Crystal record: YAg3C (Pm-3m)

YAg3C was derived from ScAg3C (Pm-3m; itself made from ScRu3C by substitution) by replacing Sc by Y.

Method
We optimised the atoms and lattice with plane-wave LDA in VASP, keeping the symmetry. For comparison we relaxed it with the machine-learned potential MACE-MPA-0.

Computing times, on virtual CPUs of a shared server
Method | k-points | One run
LDA (VASP) | 8×8×8 | 30 s on 1 CPU
MACE-MPA-0 | n/a | under 1 s on 1 CPU
One run is the wall time to compute the 5-atom cell from scratch, at fixed geometry with those k-points, plus any analysis of its bands, orbitals and charges, which differs between methods.

A machine-learned potential finds that this structure, once disturbed, distorts and gains at least 258 meV per atom. The density of states is a broadened average over interpolated bands, and can be 20% or more from the value at the Fermi level itself. The formation energy's elemental references include diamond-cubic C.

Structure
{"space_group": "Pm-3m (No. 221)", "abc_angstrom": [4.342, 4.342, 4.342], "angles": [90, 90, 90], "sites": [["C", "1b", 0.5, 0.5, 0.5], ["Y", "1a", 0, 0, 0], ["Ag", "3c", 0, 0.5, 0.5]]}

Properties
Property | LDA | MACE-MPA-0
Formation energy (eV/atom) | 0.510 | 0.575
Volume per atom (Å³) | 16.38 | 18.29
Bulk modulus (GPa) | 130 | 76
Density of states at E_F (states/eV per atom) | 0.74 | n/a
Shear modulus (GPa) | 27 | 8
Highest phonon at Γ (cm⁻¹) | 442 | 304

It has no band gap in LDA.

Stability
At 0 K, LDA finds it unstable, with imaginary vibration at the zone centre (down to 52i cm⁻¹). In LDA it is unstable against its elements.